Relaxed structures: PdCuZnAl

The outermost plane of Al on both faces of a (110) film of PdCuZnAl was replaced by Ga, In or Sn. The film has 20 atoms in its cell. They relaxed, at the in-plane lattice that an earlier step gave it.

A (110) film of PdCuZnAl, about 11 Å thick, relaxed in PBEsol:
20
Lattice="5.9713 0 0 0 4.2224 0 0 0 21.4457" pbc="T T F"
Zn 4.523 0 6.412
Al 1.493 0 6.468
Cu 0.028 2.111 6.573
Pd 2.964 2.111 6.577
Cu 2.981 0 8.605
Zn 1.485 2.111 8.633
Al 4.47 2.111 8.58
Pd 5.962 0 8.668
Al 1.5 0 10.723
Zn 4.448 0 10.723
Pd 2.992 2.111 10.723
Cu 5.946 2.111 10.723
Cu 2.981 0 12.84
Pd 5.962 0 12.777
Zn 1.485 2.111 12.813
Al 4.47 2.111 12.866
Cu 0.028 2.111 14.872
Pd 2.964 2.111 14.869
Al 1.493 0 14.977
Zn 4.523 0 15.034

A (110) film of PdCuZnAl, about 11 Å thick, relaxed in r2SCAN:
20
Lattice="5.9713 0 0 0 4.2224 0 0 0 21.4457" pbc="T T F"
Al 1.487 0 6.446
Zn 4.531 0 6.39
Cu 0.032 2.111 6.541
Pd 2.963 2.111 6.545
Cu 2.98 0 8.593
Zn 1.487 2.111 8.615
Al 4.469 2.111 8.561
Pd 5.961 0 8.664
Al 1.499 0 10.723
Zn 4.446 0 10.723
Pd 2.987 2.111 10.723
Cu 5.947 2.111 10.723
Pd 5.961 0 12.782
Zn 1.487 2.111 12.831
Cu 2.98 0 12.853
Al 4.469 2.111 12.885
Cu 0.032 2.111 14.904
Pd 2.963 2.111 14.901
Al 1.487 0 15
Zn 4.531 0 15.055

A (110) film of PdCuZnAl, about 11 Å thick, with Ga for the outermost Al, relaxed in PBEsol:
20
Lattice="5.9713 0 0 0 4.2224 0 0 0 21.6228" pbc="T T F"
Ga 1.467 0 6.479
Zn 4.53 0 6.53
Cu 0.047 2.111 6.656
Pd 2.973 2.111 6.663
Cu 2.966 0 8.68
Zn 1.487 2.111 8.728
Al 4.474 2.111 8.654
Pd 5.962 0 8.791
Al 1.513 0 10.811
Zn 4.434 0 10.811
Pd 3 2.111 10.811
Cu 5.941 2.111 10.811
Pd 5.962 0 12.832
Cu 2.966 0 12.942
Zn 1.487 2.111 12.895
Al 4.474 2.111 12.969
Cu 0.047 2.111 14.967
Pd 2.973 2.111 14.96
Ga 1.467 0 15.144
Zn 4.53 0 15.092

A (110) film of PdCuZnAl, about 11 Å thick, with Ga for the outermost Al, relaxed in r2SCAN:
20
Lattice="5.9713 0 0 0 4.2224 0 0 0 21.6228" pbc="T T F"
Ga 1.46 0 6.45
Zn 4.539 0 6.51
Cu 0.05 2.111 6.62
Pd 2.976 2.111 6.63
Al 4.472 2.111 8.633
Cu 2.966 0 8.67
Zn 1.489 2.111 8.707
Pd 5.96 0 8.79
Al 1.512 0 10.811
Zn 4.431 0 10.811
Pd 2.993 2.111 10.811
Cu 5.942 2.111 10.811
Pd 5.96 0 12.833
Zn 1.489 2.111 12.915
Cu 2.966 0 12.953
Al 4.472 2.111 12.99
Cu 0.05 2.111 15.002
Pd 2.976 2.111 14.993
Zn 4.539 0 15.112
Ga 1.46 0 15.172

A (110) film of PdCuZnAl, about 11 Å thick, with In for the outermost Al, relaxed in PBEsol:
20
Lattice="5.9713 0 0 0 4.2224 0 0 0 21.6228" pbc="T T F"
In 1.463 0 6.182
Zn 4.527 0 6.474
Pd 3.097 2.111 6.681
Cu 5.892 2.111 6.674
Cu 2.97 0 8.677
Zn 1.488 2.111 8.67
Al 4.479 2.111 8.737
Pd 5.964 0 8.772
Al 1.503 0 10.811
Zn 4.44 0 10.811
Cu 0.016 2.111 10.811
Pd 2.951 2.111 10.811
Cu 2.97 0 12.946
Pd 5.964 0 12.851
Al 4.479 2.111 12.886
Zn 1.488 2.111 12.953
Pd 3.097 2.111 14.942
Cu 5.892 2.111 14.949
Zn 4.527 0 15.148
In 1.463 0 15.441

A (110) film of PdCuZnAl, about 11 Å thick, with In for the outermost Al, relaxed in r2SCAN:
20
Lattice="5.9713 0 0 0 4.2224 0 0 0 21.6228" pbc="T T F"
In 1.46 0 6.12
Zn 4.527 0 6.454
Cu 5.9 2.111 6.647
Pd 3.089 2.111 6.652
Cu 2.969 0 8.669
Zn 1.491 2.111 8.663
Al 4.477 2.111 8.714
Pd 5.966 0 8.76
Al 1.501 0 10.811
Zn 4.446 0 10.811
Cu 0.008 2.111 10.811
Pd 2.958 2.111 10.811
Pd 5.966 0 12.863
Al 4.477 2.111 12.908
Cu 2.969 0 12.954
Zn 1.491 2.111 12.96
Pd 3.089 2.111 14.971
Cu 5.9 2.111 14.975
Zn 4.527 0 15.169
In 1.46 0 15.503

A (110) film of PdCuZnAl, about 11 Å thick, with Sn for the outermost Al, relaxed in PBEsol:
20
Lattice="5.9713 0 0 0 4.2224 0 0 0 21.6228" pbc="T T F"
Sn 1.458 0 6.17
Zn 4.532 0 6.518
Pd 3.094 2.111 6.677
Cu 5.892 2.111 6.688
Cu 2.95 0 8.669
Zn 1.492 2.111 8.673
Al 4.473 2.111 8.742
Pd 0.013 0 8.774
Al 1.506 0 10.811
Zn 4.444 0 10.811
Cu 0.02 2.111 10.811
Pd 2.948 2.111 10.811
Pd 0.013 0 12.848
Zn 1.492 2.111 12.949
Al 4.473 2.111 12.88
Cu 2.95 0 12.954
Pd 3.094 2.111 14.945
Cu 5.892 2.111 14.935
Zn 4.532 0 15.104
Sn 1.458 0 15.453

A (110) film of PdCuZnAl, about 11 Å thick, with Sn for the outermost Al, relaxed in r2SCAN:
20
Lattice="5.9713 0 0 0 4.2224 0 0 0 21.6228" pbc="T T F"
Sn 1.452 0 6.127
Zn 4.533 0 6.504
Pd 3.087 2.111 6.649
Cu 5.9 2.111 6.664
Cu 2.952 0 8.663
Zn 1.495 2.111 8.665
Al 4.471 2.111 8.721
Pd 0.014 0 8.767
Al 1.504 0 10.811
Zn 4.449 0 10.811
Cu 0.013 2.111 10.811
Pd 2.952 2.111 10.811
Pd 0.014 0 12.856
Al 4.471 2.111 12.901
Cu 2.952 0 12.96
Zn 1.495 2.111 12.958
Pd 3.087 2.111 14.973
Cu 5.9 2.111 14.959
Zn 4.533 0 15.118
Sn 1.452 0 15.496
